Relaxed structures: Sc4RuPd3

Films of Sc4RuPd3 with (110) faces were cut to different thicknesses. Each has the bulk's composition, and bare surfaces. The in-plane lattice was held at the bulk's, and all atoms relaxed.

Sc4RuPd3 (P4/mmm), relaxed in PBEsol:
{"group": "P4/mmm", "cell": {"a": 3.24, "c": 12.941}, "sites": [["Pd", "1d", 0.5, 0.5, 0.5], ["Pd", "2h", 0.5, 0.5, 0.249], ["Ru", "1c", 0.5, 0.5, 0], ["Sc", "2g", 0, 0, 0.1173], ["Sc", "2g", 0, 0, 0.3729]]}

The (110) surface of Sc4RuPd3 (P4/mmm), 4.5 Å film, relaxed in r2SCAN:
16
Lattice="13.0481 0 0 0 4.6216 0 0 0 15.2673" pbc="T T F"
Sc 1.492 2.311 6.486
Sc 4.881 2.311 6.453
Sc 8.167 2.311 6.453
Sc 11.556 2.311 6.486
Ru 0 0 6.676
Pd 3.262 0 6.696
Pd 6.524 0 6.714
Pd 9.786 0 6.696
Ru 0 2.311 8.591
Pd 3.262 2.311 8.571
Pd 6.524 2.311 8.554
Pd 9.786 2.311 8.571
Sc 1.492 0 8.782
Sc 4.881 0 8.815
Sc 8.167 0 8.815
Sc 11.556 0 8.782

The (110) surface of Sc4RuPd3 (P4/mmm), 4.5 Å film, relaxed in PBEsol:
16
Lattice="12.9408 0 0 0 4.5825 0 0 0 15.2673" pbc="T T F"
Sc 4.838 2.291 6.448
Sc 8.103 2.291 6.448
Sc 1.488 2.291 6.487
Sc 11.453 2.291 6.487
Ru 0 0 6.696
Pd 3.236 0 6.71
Pd 6.47 0 6.729
Pd 9.705 0 6.71
Pd 6.47 2.291 8.539
Ru 0 2.291 8.571
Pd 3.236 2.291 8.558
Pd 9.705 2.291 8.558
Sc 1.488 0 8.781
Sc 4.838 0 8.819
Sc 8.103 0 8.819
Sc 11.453 0 8.781

The (110) surface of Sc4RuPd3 (P4/mmm), 6.8 Å film, relaxed in r2SCAN:
24
Lattice="13.0481 0 0 0 4.6216 0 0 0 17.5346" pbc="T T F"
Sc 1.52 2.311 6.485
Sc 4.892 2.311 6.452
Sc 8.156 2.311 6.452
Sc 11.529 2.311 6.485
Ru 0 0 6.627
Pd 3.259 0 6.618
Pd 6.524 0 6.629
Pd 9.789 0 6.618
Sc 1.516 0 8.767
Sc 4.866 0 8.767
Sc 8.182 0 8.767
Sc 11.533 0 8.767
Ru 0 2.311 8.767
Pd 3.263 2.311 8.767
Pd 6.524 2.311 8.767
Pd 9.785 2.311 8.767
Ru 0 0 10.907
Pd 3.259 0 10.917
Pd 6.524 0 10.905
Pd 9.789 0 10.917
Sc 1.52 2.311 11.049
Sc 11.529 2.311 11.049
Sc 4.892 2.311 11.082
Sc 8.156 2.311 11.082

The (110) surface of Sc4RuPd3 (P4/mmm), 6.8 Å film, relaxed in PBEsol:
24
Lattice="12.9408 0 0 0 4.5825 0 0 0 17.5346" pbc="T T F"
Sc 1.507 2.291 6.497
Sc 4.846 2.291 6.464
Sc 8.095 2.291 6.464
Sc 11.434 2.291 6.497
Pd 3.228 0 6.634
Pd 6.47 0 6.648
Pd 9.713 0 6.634
Ru 0 0 6.65
Sc 1.506 0 8.767
Sc 4.823 0 8.767
Sc 8.118 0 8.767
Sc 11.435 0 8.767
Ru 0 2.291 8.767
Pd 3.235 2.291 8.767
Pd 6.47 2.291 8.767
Pd 9.706 2.291 8.767
Ru 0 0 10.884
Pd 3.228 0 10.901
Pd 6.47 0 10.887
Pd 9.713 0 10.901
Sc 1.507 2.291 11.038
Sc 11.434 2.291 11.038
Sc 4.846 2.291 11.07
Sc 8.095 2.291 11.07

The (110) surface of Sc4RuPd3 (P4/mmm), 9.1 Å film, relaxed in r2SCAN:
32
Lattice="13.0481 0 0 0 4.6216 0 0 0 19.8019" pbc="T T F"
Sc 4.877 2.311 6.415
Sc 8.171 2.311 6.415
Sc 1.52 2.311 6.48
Sc 11.528 2.311 6.48
Ru 0 0 6.646
Pd 3.258 0 6.634
Pd 9.79 0 6.634
Pd 6.524 0 6.651
Ru 0 2.311 8.739
Pd 3.255 2.311 8.702
Pd 6.524 2.311 8.694
Pd 9.793 2.311 8.702
Sc 1.527 0 8.769
Sc 4.865 0 8.769
Sc 8.183 0 8.769
Sc 11.521 0 8.769
Sc 1.527 2.311 11.032
Sc 4.865 2.311 11.033
Sc 8.183 2.311 11.033
Sc 11.521 2.311 11.032
Ru 0 0 11.063
Pd 3.255 0 11.1
Pd 6.524 0 11.108
Pd 9.793 0 11.1
Ru 0 2.311 13.156
Pd 3.258 2.311 13.168
Pd 6.524 2.311 13.151
Pd 9.79 2.311 13.168
Sc 1.52 0 13.322
Sc 11.528 0 13.322
Sc 4.877 0 13.387
Sc 8.171 0 13.387

The (110) surface of Sc4RuPd3 (P4/mmm), 9.1 Å film, relaxed in PBEsol:
32
Lattice="12.9408 0 0 0 4.5825 0 0 0 19.8019" pbc="T T F"
Sc 4.835 2.291 6.432
Sc 8.106 2.291 6.432
Sc 1.507 2.291 6.5
Sc 11.433 2.291 6.5
Ru 0 0 6.683
Pd 3.229 0 6.659
Pd 6.47 0 6.677
Pd 9.711 0 6.659
Ru 0 2.291 8.743
Pd 3.229 2.291 8.704
Pd 6.47 2.291 8.693
Pd 9.711 2.291 8.704
Sc 1.518 0 8.782
Sc 4.826 0 8.782
Sc 8.115 0 8.782
Sc 11.423 0 8.782
Sc 1.518 2.291 11.02
Sc 4.826 2.291 11.02
Sc 8.115 2.291 11.02
Sc 11.423 2.291 11.02
Ru 0 0 11.059
Pd 3.229 0 11.097
Pd 6.47 0 11.109
Pd 9.711 0 11.097
Ru 0 2.291 13.119
Pd 3.229 2.291 13.143
Pd 6.47 2.291 13.125
Pd 9.711 2.291 13.143
Sc 1.507 0 13.302
Sc 11.433 0 13.302
Sc 4.835 0 13.369
Sc 8.106 0 13.369

The (110) surface of Sc4RuPd3 (P4/mmm), 11.3 Å film, relaxed in r2SCAN:
40
Lattice="13.0481 0 0 0 4.6216 0 0 0 22.0692" pbc="T T F"
Sc 4.873 2.311 6.396
Sc 8.175 2.311 6.396
Sc 1.525 2.311 6.473
Sc 11.523 2.311 6.473
Ru 0 0 6.633
Pd 3.252 0 6.611
Pd 6.524 0 6.627
Pd 9.796 0 6.611
Sc 4.863 0 8.738
Sc 8.185 0 8.738
Pd 3.258 2.311 8.722
Pd 6.524 2.311 8.696
Pd 9.79 2.311 8.722
Sc 1.526 0 8.754
Sc 11.522 0 8.754
Ru 0 2.311 8.751
Ru 0 0 11.035
Pd 3.245 0 11.035
Pd 6.524 0 11.035
Pd 9.803 0 11.035
Sc 1.53 2.311 11.035
Sc 4.868 2.311 11.035
Sc 8.18 2.311 11.035
Sc 11.518 2.311 11.035
Sc 1.526 0 13.316
Sc 4.863 0 13.331
Sc 8.185 0 13.331
Sc 11.522 0 13.316
Ru 0 2.311 13.319
Pd 3.258 2.311 13.347
Pd 9.79 2.311 13.347
Pd 6.524 2.311 13.373
Ru 0 0 15.437
Pd 6.524 0 15.442
Pd 3.252 0 15.458
Pd 9.796 0 15.458
Sc 1.525 2.311 15.596
Sc 11.523 2.311 15.596
Sc 4.873 2.311 15.673
Sc 8.175 2.311 15.673

The (110) surface of Sc4RuPd3 (P4/mmm), 11.3 Å film, relaxed in PBEsol:
40
Lattice="12.9408 0 0 0 4.5825 0 0 0 22.0692" pbc="T T F"
Sc 4.831 2.291 6.424
Sc 8.11 2.291 6.424
Sc 1.512 2.291 6.503
Sc 11.429 2.291 6.503
Pd 3.223 0 6.646
Pd 9.718 0 6.646
Ru 0 0 6.679
Pd 6.47 0 6.659
Pd 3.231 2.291 8.735
Pd 6.47 2.291 8.705
Pd 9.709 2.291 8.735
Sc 1.517 0 8.774
Sc 4.823 0 8.757
Sc 8.117 0 8.757
Sc 11.423 0 8.774
Ru 0 2.291 8.767
Ru 0 0 11.035
Pd 3.218 0 11.035
Pd 6.47 0 11.035
Pd 9.723 0 11.035
Sc 1.52 2.291 11.035
Sc 4.829 2.291 11.035
Sc 8.111 2.291 11.035
Sc 11.421 2.291 11.035
Sc 1.517 0 13.295
Sc 4.823 0 13.312
Sc 8.117 0 13.312
Sc 11.423 0 13.295
Ru 0 2.291 13.303
Pd 3.231 2.291 13.335
Pd 9.709 2.291 13.335
Pd 6.47 2.291 13.364
Ru 0 0 15.39
Pd 3.223 0 15.424
Pd 6.47 0 15.41
Pd 9.718 0 15.424
Sc 1.512 2.291 15.566
Sc 4.831 2.291 15.646
Sc 8.11 2.291 15.646
Sc 11.429 2.291 15.566
